Relaxed structures: YRe2

Films of YRe2 with (10-10) faces were cut to different thicknesses. Each has the bulk's composition, and bare surfaces. The in-plane lattice was held at the bulk's, and all atoms relaxed.

YRe2 (P63/mmc), relaxed in PBE (VASP):
{"group": "P6_3/mmc", "cell": {"a": 5.419, "c": 8.829}, "sites": [["Re", "2a", 0, 0, 0], ["Re", "6h", 0.1709, 0.3419, 0.75], ["Y", "4f", "1/3", "2/3", 0.0625]]}

The (10-10) surface of YRe2 (P63/mmc), 4.7 Å film, relaxed in PBE (VASP):
12
Lattice="5.419 0 0 0 8.8289 0 0 0 16.2087" pbc="T T F"
Y 0 0.443 6.426
Y 0 3.972 6.426
Re 2.71 2.207 6.816
Re 1.166 6.622 7.51
Re 4.253 6.622 7.51
Re 2.71 0 8.104
Re 2.71 4.414 8.104
Re 1.166 2.207 8.699
Re 4.253 2.207 8.699
Re 2.71 6.622 9.393
Y 0 4.857 9.783
Y 0 8.386 9.783

The (10-10) surface of YRe2 (P63/mmc), 9.4 Å film, relaxed in PBE (VASP):
24
Lattice="5.419 0 0 0 8.8289 0 0 0 20.9017" pbc="T T F"
Y 0 0.423 6.45
Y 0 3.992 6.45
Re 2.71 2.207 6.834
Re 1.301 6.622 7.418
Re 4.118 6.622 7.418
Re 2.71 4.521 7.983
Re 2.71 8.723 7.983
Re 1.277 2.207 8.863
Re 4.142 2.207 8.863
Y 0 4.981 9.696
Y 0 8.262 9.696
Re 2.71 6.622 9.815
Re 0 2.207 11.087
Y 2.71 0.567 11.205
Y 2.71 3.848 11.205
Re 1.433 6.622 12.039
Re 3.986 6.622 12.039
Re 0 0.106 12.919
Re 0 4.308 12.919
Re 1.408 2.207 13.484
Re 4.011 2.207 13.484
Re 0 6.622 14.068
Y 2.71 4.837 14.452
Y 2.71 8.406 14.452

The (10-10) surface of YRe2 (P63/mmc), 14.1 Å film, relaxed in PBE (VASP):
36
Lattice="5.419 0 0 0 8.8289 0 0 0 25.5947" pbc="T T F"
Y 0 0.428 6.443
Y 0 3.986 6.443
Re 2.71 2.207 6.85
Re 1.296 6.622 7.397
Re 4.123 6.622 7.397
Re 2.71 4.525 7.989
Re 2.71 8.718 7.989
Re 1.264 2.207 8.87
Re 4.155 2.207 8.87
Y 0 4.969 9.667
Y 0 8.274 9.667
Re 2.71 6.622 9.81
Y 2.71 0.558 11.203
Re 0 2.207 11.182
Y 2.71 3.856 11.203
Re 1.383 6.622 12.023
Re 4.036 6.622 12.023
Re 0 0 12.797
Re 0 4.414 12.797
Re 1.383 2.207 13.571
Re 4.036 2.207 13.571
Y 2.71 4.973 14.392
Re 0 6.622 14.412
Y 2.71 8.271 14.392
Re 2.71 2.207 15.784
Y 0 0.555 15.927
Y 0 3.859 15.927
Re 1.264 6.622 16.725
Re 4.155 6.622 16.725
Re 2.71 0.111 17.605
Re 2.71 4.304 17.605
Re 1.296 2.207 18.198
Re 4.123 2.207 18.198
Re 2.71 6.622 18.745
Y 0 4.843 19.152
Y 0 8.401 19.152
